Relaxed structures: PbCd4Se5

Films of PbCd4Se5 with (100) faces were cut to different thicknesses. Each has the bulk's composition, and bare surfaces. Indices refer to the conventional cell of the ordered crystal (Imm2). The in-plane lattice was held at the bulk's, and all atoms relaxed.

PbCd4Se5 (Imm2), relaxed in PBE (Quantum ESPRESSO):
{"group": "Imm2", "cell": {"a": 4.427, "b": 22.813, "c": 6.296}, "sites": [["Cd", "4d", 0, 0.2054, 0.0072], ["Cd", "4d", 0, 0.3933, 0.999], ["Pb", "2a", 0, 0, 0.9995], ["Se", "2b", 0, 0.5, 0.1967], ["Se", "4d", 0, 0.1106, 0.259], ["Se", "4d", 0, 0.3001, 0.2618]]}

The (100) surface of PbCd4Se5 (Imm2), 4.4 Å film, relaxed in PBE (Quantum ESPRESSO):
20
Lattice="6.2959 0 0 0 22.8126 0 0 0 15.213" pbc="T T F"
Pb 2.951 11.406 6.035
Se 4.529 8.998 6.284
Se 4.529 13.815 6.284
Se 4.489 4.509 6.408
Se 4.489 18.303 6.408
Se 4.694 0 6.737
Cd 3.418 6.788 7.23
Cd 3.418 16.025 7.23
Cd 3.417 2.253 7.324
Cd 3.417 20.56 7.324
Cd 0.269 9.153 7.889
Cd 0.269 13.659 7.889
Cd 0.27 4.618 7.983
Cd 0.27 18.194 7.983
Se 1.546 11.406 8.476
Se 1.341 6.897 8.805
Se 1.341 15.916 8.805
Se 1.381 2.408 8.929
Se 1.381 20.404 8.929
Pb 6.099 0 9.178

The (100) surface of PbCd4Se5 (Imm2), 6.6 Å film, relaxed in PBE (Quantum ESPRESSO):
30
Lattice="6.2959 0 0 0 22.8126 0 0 0 17.426" pbc="T T F"
Pb 2.903 11.406 6.217
Se 4.47 0 6.365
Se 4.739 4.634 6.406
Se 4.686 9.162 6.425
Se 4.686 13.651 6.425
Se 4.739 18.178 6.406
Cd 3.455 2.386 6.954
Cd 3.465 6.876 6.975
Cd 3.465 15.937 6.975
Cd 3.455 20.427 6.954
Pb 6.246 0 8.713
Se 1.469 2.588 8.713
Cd 6.149 4.776 8.713
Se 1.427 7.008 8.713
Cd 6.061 9.276 8.713
Se 1.465 11.406 8.713
Cd 6.061 13.537 8.713
Se 1.427 15.805 8.713
Cd 6.149 18.037 8.713
Se 1.469 20.225 8.713
Cd 3.455 2.386 10.473
Cd 3.465 6.876 10.451
Cd 3.465 15.937 10.451
Cd 3.455 20.427 10.473
Se 4.739 4.634 11.02
Se 4.686 9.162 11.001
Se 4.686 13.651 11.001
Se 4.739 18.178 11.02
Se 4.47 0 11.061
Pb 2.903 11.406 11.209

The (100) surface of PbCd4Se5 (Imm2), 8.9 Å film, relaxed in PBE (Quantum ESPRESSO):
40
Lattice="6.2959 0 0 0 22.8126 0 0 0 19.6391" pbc="T T F"
Se 4.505 0 6.331
Pb 2.853 11.406 6.27
Se 4.758 4.627 6.359
Se 4.62 9.136 6.442
Se 4.62 13.677 6.442
Se 4.758 18.186 6.359
Cd 3.546 2.379 7.038
Cd 3.546 20.433 7.038
Cd 3.495 6.828 7.088
Cd 3.495 15.985 7.088
Pb 0.044 0 8.593
Cd 6.222 4.728 8.58
Cd 6.144 9.137 8.609
Cd 6.144 13.676 8.609
Cd 6.222 18.084 8.58
Se 1.555 2.572 8.744
Se 1.351 11.406 8.73
Se 1.555 20.241 8.744
Se 1.486 6.927 8.805
Se 1.486 15.886 8.805
Se 4.634 4.479 10.834
Se 4.634 18.333 10.834
Se 4.499 0 10.909
Se 4.703 8.834 10.895
Se 4.703 13.978 10.895
Cd 2.996 2.27 11.03
Pb 3.192 11.406 11.046
Cd 2.996 20.543 11.03
Cd 3.074 6.678 11.059
Cd 3.074 16.135 11.059
Cd 0.347 4.579 12.551
Cd 0.398 9.027 12.601
Cd 0.398 13.786 12.601
Cd 0.347 18.234 12.551
Se 1.472 2.271 13.197
Se 1.472 20.542 13.197
Se 1.61 6.779 13.28
Se 1.357 11.406 13.308
Se 1.61 16.033 13.28
Pb 6.001 0 13.369
